Relaxed structures: In2BP3

Films of In2BP3 with (100) faces were cut to different thicknesses. Each has the bulk's composition, and bare surfaces. Indices refer to the conventional cell of the ordered crystal (I-4m2). The in-plane lattice was held at the bulk's, and all atoms relaxed.

The (100) surface of In2BP3 (I-4m2), 3.7 Å film, relaxed in r2SCAN (VASP):
12
Lattice="3.7689 0 0 0 17.2315 0 0 0 14.8715" pbc="T T F"
P 0 12.469 5.581
P 0 1.885 5.757
In 1.884 13.984 6.02
B 0 0.037 6.137
P 1.884 16.403 6.33
In 1.884 2.609 7.166
In 0 11.225 7.705
P 0 7.787 8.541
B 1.884 8.653 8.734
In 0 5.368 8.851
P 1.884 10.501 9.115
P 1.884 3.853 9.29

The (100) surface of In2BP3 (I-4m2), 3.7 Å film, relaxed in PBEsol (GPAW):
12
Lattice="3.7464 0 0 0 17.1063 0 0 0 14.8715" pbc="T T F"
P 0 1.849 5.591
P 0 12.367 5.728
B 0 0.038 6.152
In 1.873 13.885 6.191
P 1.873 16.311 6.441
In 1.873 2.591 7.01
In 0 11.144 7.862
P 0 7.758 8.43
In 0 5.332 8.68
B 1.873 8.591 8.72
P 1.873 3.814 9.143
P 1.873 10.403 9.28

The (100) surface of In2BP3 (I-4m2), 5.6 Å film, relaxed in r2SCAN (VASP):
18
Lattice="3.7689 0 0 0 17.2315 0 0 0 16.743" pbc="T T F"
P 0 12.821 6.074
P 0 7.768 6.31
P 0 0.895 6.508
In 1.884 14.299 6.672
In 1.884 2.491 6.787
B 1.884 8.524 6.982
B 0 0.134 8.372
P 1.884 4.49 8.372
In 0 6.239 8.372
P 1.884 9.865 8.372
In 0 11.623 8.372
P 1.884 16.211 8.372
B 1.884 8.524 9.761
In 1.884 2.491 9.956
In 1.884 14.299 10.071
P 0 0.895 10.235
P 0 7.768 10.433
P 0 12.821 10.669

The (100) surface of In2BP3 (I-4m2), 5.6 Å film, relaxed in PBEsol (GPAW):
18
Lattice="3.7464 0 0 0 17.1063 0 0 0 16.743" pbc="T T F"
P 0 12.714 6.066
P 0 7.719 6.304
P 0 0.865 6.503
In 1.873 14.193 6.692
In 1.873 2.469 6.807
B 1.873 8.457 6.989
B 0 0.13 8.372
P 1.873 4.471 8.372
In 0 6.219 8.372
P 1.873 9.803 8.372
In 0 11.56 8.372
P 1.873 16.109 8.372
B 1.873 8.457 9.754
In 1.873 2.469 9.936
In 1.873 14.193 10.051
P 0 0.865 10.24
P 0 7.719 10.439
P 0 12.714 10.677

The (100) surface of In2BP3 (I-4m2), 7.5 Å film, relaxed in r2SCAN (VASP):
24
Lattice="3.7689 0 0 0 17.2315 0 0 0 18.6146" pbc="T T F"
P 0 12.754 6.189
P 0 8.035 6.339
P 0 0.744 6.491
In 1.884 2.292 6.807
In 1.884 14.193 6.882
B 1.884 8.682 7.125
In 0 6.101 8.001
P 1.884 4.442 8.054
B 0 0.006 8.339
In 0 11.542 8.413
P 1.884 16.142 8.445
P 1.884 9.839 8.666
P 0 1.224 9.948
In 1.884 2.926 10.202
P 0 7.527 10.169
B 1.884 8.622 10.275
P 0 13.058 10.561
In 1.884 14.717 10.614
B 0 0.067 11.49
In 0 5.577 11.733
In 0 10.908 11.808
P 1.884 9.36 12.123
P 1.884 16.651 12.276
P 1.884 4.138 12.426

The (100) surface of In2BP3 (I-4m2), 7.5 Å film, relaxed in PBEsol (GPAW):
24
Lattice="3.7464 0 0 0 17.1063 0 0 0 18.6146" pbc="T T F"
P 0 12.617 6.21
P 0 8.008 6.317
P 0 0.718 6.469
In 1.873 2.283 6.827
In 1.873 14.061 6.931
B 1.873 8.6 7.119
In 0 6.114 7.995
P 1.873 4.43 8.051
B 0 0.015 8.323
P 1.873 16.043 8.437
In 0 11.456 8.453
P 1.873 9.739 8.677
P 0 1.186 9.938
In 1.873 2.903 10.161
P 0 7.49 10.178
B 1.873 8.569 10.292
P 0 12.983 10.564
In 1.873 14.667 10.62
B 0 0.047 11.496
In 0 5.508 11.684
In 0 10.836 11.788
P 1.873 9.272 12.145
P 1.873 16.561 12.298
P 1.873 4.064 12.405
